Relaxed structures: W3Ge2Si4

One point defect at a time was put into W3Ge2Si4: Si vacancy (next to 2 Ge, 3 Si and 5 W); Si vacancy (next to 5 Si and 5 W); Si vacancy (next to 4 Ge, 1 Si and 5 W). The perfect cell has 27 atoms. Its lattice was held, and the atoms relaxed.

A neutral Si vacancy (next to 2 Ge, 3 Si and 5 W) in W3Ge2Si4 (Fmm2), 27-atom cell, relaxed in PBEsol (Quantum ESPRESSO):
{"group": "Fmm2", "cell": {"a": 13.733, "b": 13.734, "c": 7.934}, "sites": [["Ge", "8c", 0, 0.1575, 0.828], ["Ge", "16e", 0.1668, 0.1678, 0.3318], ["Si", "4a", 0, 0, 0.3554], ["Si", "8c", 0, 0.1656, 0.1667], ["Si", "8d", 0.1621, 0, 0.8336], ["Si", "8d", 0.1663, 0, 0.1672], ["Si", "16e", 0.1632, 0.161, 0.6628], ["W", "4a", 0, 0, 0.0176], ["W", "8c", 0, 0.1715, 0.4968], ["W", "8d", 0.1719, 0, 0.499], ["W", "16e", 0.1673, 0.1663, 0.0006]]}

A neutral Si vacancy (next to 5 Si and 5 W) in W3Ge2Si4 (Fmm2), 27-atom cell, relaxed in PBEsol (Quantum ESPRESSO):
{"group": "Fmm2", "cell": {"a": 13.733, "b": 13.734, "c": 7.934}, "sites": [["Ge", "8c", 0, 0.1666, 0.8312], ["Ge", "16e", 0.1633, 0.1636, 0.3346], ["Si", "4a", 0, 0, 0.6426], ["Si", "8c", 0, 0.1576, 0.1682], ["Si", "8d", 0.1601, 0, 0.1674], ["Si", "8d", 0.1662, 0, 0.8333], ["Si", "16e", 0.167, 0.1651, 0.6657], ["W", "4a", 0, 0, 0.9906], ["W", "8c", 0, 0.1716, 0.5055], ["W", "8d", 0.1726, 0, 0.5074], ["W", "16e", 0.1676, 0.1666, 0.0007]]}

A neutral Si vacancy (next to 4 Ge, 1 Si and 5 W) in W3Ge2Si4 (Fmm2), 27-atom cell, relaxed in PBEsol (Quantum ESPRESSO):
26
Lattice="6.8664 0 -3.9671 -6.8664 0 -3.9671 0 6.8672 3.9671" pbc="T T T"
Si 0 0.091 -5.295
Ge -2.154 2.292 -5.338
Ge 2.154 2.292 -5.338
Ge 0 4.463 -5.334
W -4.482 2.275 -3.997
W 4.482 2.275 -3.997
W 0 6.788 -3.977
W 0 2.282 -3.832
Si -4.625 0.041 -2.68
Si 4.625 0.041 -2.68
Si 0 0.016 -2.631
Si -2.283 2.257 -2.638
Si 2.283 2.257 -2.638
Si 0 4.592 -2.643
Ge -2.298 4.577 -1.338
Ge 2.298 4.577 -1.338
Si -4.57 6.863 -1.313
Si 4.57 6.863 -1.313
Ge 0 2.298 -1.111
W -4.57 4.605 0.002
W 4.57 4.605 0.002
W 0 4.692 -0.029
W -2.302 6.859 0.026
W 2.302 6.859 0.026
Si -2.25 4.564 1.285
Si 2.25 4.564 1.285
